Hg2NiNb2O8 (C2/c)

The starting structure is that of MnZn2Ta2O8 (C2/c), with Mn replaced by Ni, Zn replaced by Hg, and Ta replaced by Nb.

Method
VASP relaxed the atoms and the lattice in PBE+U, with PBE PAW potentials (O, Ni_pv, Nb_pv, Hg), a 520 eV cutoff, Gaussian smearing of 0.05 eV, U = 6.2 eV on Ni d and 4×4×4 k-points along the computed cell's own vectors. r2SCAN was run once at that geometry, with no U, from the same starting spins. The spins are collinear and spin–orbit coupling is left out, so no moment has an orbital part. An atom's moment is the part within a sphere round it, so the atoms' moments needn't add up to the cell's. In a test, such moments on V to Ni lay typically 0.2 to 0.4 μB from measured ordered moments. In a test, a search of spin orders like the one below ended with antiparallel spins for three in four known antiferromagnets, and with parallel ones for seven in eight ferromagnets.

Computing times, on virtual CPUs of a shared server
Method | k-points | Work | Runs | Total CPU time
PBE+U (VASP) | 4×4×4 | 1 cell of 26 atoms, relaxed | 5 | 4.9 h
r2SCAN (VASP) | 4×4×4 | 1 cell of 26 atoms, fixed geometry | 1 | 3.2 h
A total includes any relaxation, mostly from another method's geometry, and further runs for band edges, spin states, other properties or references, whose cells and meshes can differ.

The PBE+U formation energy is against the pure elements, each relaxed by the same method but with no U on Ni. It includes the fitted corrections of Wang et al. (2021) that the Materials Project uses: −0.687 eV for each O and −2.541 eV for each Ni. In a test on known compounds, such values lay typically 0.05 eV per atom from measured enthalpies, and over 0.18 in one case of ten. It doesn't show whether the crystal is stable against other compounds.

Structure
The crystal is monoclinic (C2/c). Its 26-atom cell in JSON:
{"lattice_angstrom": [[9.9932, -3.1426, -0.0426], [9.9932, 3.1426, -0.0426], [-0.0396, 0.0, 5.3922]], "species": ["O", "O", "O", "O", "O", "O", "O", "O", "O", "O", "O", "O", "O", "O", "O", "O", "Ni", "Ni", "Nb", "Nb", "Nb", "Nb", "Hg", "Hg", "Hg", "Hg"], "fractional": [[0.9443, 0.1804, 0.0802], [0.8196, 0.0557, 0.4198], [0.0557, 0.8196, 0.9198], [0.1804, 0.9443, 0.5802], [0.6828, 0.4245, 0.5883], [0.5755, 0.3172, 0.9117], [0.3172, 0.5755, 0.4117], [0.4245, 0.6828, 0.0883], [0.1001, 0.2327, 0.4647], [0.7673, 0.8999, 0.0353], [0.5223, 0.8446, 0.3349], [0.1554, 0.4777, 0.1651], [0.4777, 0.1554, 0.6651], [0.8446, 0.5223, 0.8349], [0.2327, 0.1001, 0.9647], [0.8999, 0.7673, 0.5353], [0.3645, 0.6355, 0.75], [0.6355, 0.3645, 0.25], [0.9494, 0.2588, 0.7429], [0.7412, 0.0506, 0.7571], [0.0506, 0.7412, 0.2571], [0.2588, 0.9494, 0.2429], [0.1175, 0.4636, 0.7436], [0.5364, 0.8825, 0.7564], [0.8825, 0.5364, 0.2564], [0.4636, 0.1175, 0.2436]]}

Spin moments in μB, in the same order of atoms:
PBE+U: 0.01 0.01 0.01 0.01 0.03 0.03 0.03 0.03 0.00 0.00 0.00 0.00 0.00 0.00 0.00 0.00 1.80 1.80 0.03 0.03 0.03 0.03 0.00 0.00 0.00 0.00
r2SCAN: 0.03 0.03 0.03 0.03 0.06 0.06 0.06 0.06 0.01 0.01 0.00 0.00 0.00 0.00 0.01 0.01 1.70 1.70 0.04 0.04 0.04 0.04 0.00 0.00 0.00 0.00

Results
Property | Method and value
Net spin moment of the 26-atom cell | PBE+U gives 4.00 μB, r2SCAN gives 3.99 μB
Formation energy | PBE+U gives −1.950 eV/atom
Volume | PBE+U gives 13.03 Å³ per atom

In PBE+U the state given has parallel spins, and a gap at the computed k-points. Its spins started with sizes of 3 μB on Ni and 0.6 μB on Nb. The crystal was first relaxed from a start with parallel spins, and one other pattern of signs was then tried at that geometry. The first state is the one given. The other had antiparallel spins that cancel, and lay 1 meV per atom of Ni above it. So small a difference leaves the true order open. The relaxation kept the symmetry of the atoms and their starting spins. Any distortions of under 0.02 Å were then averaged out.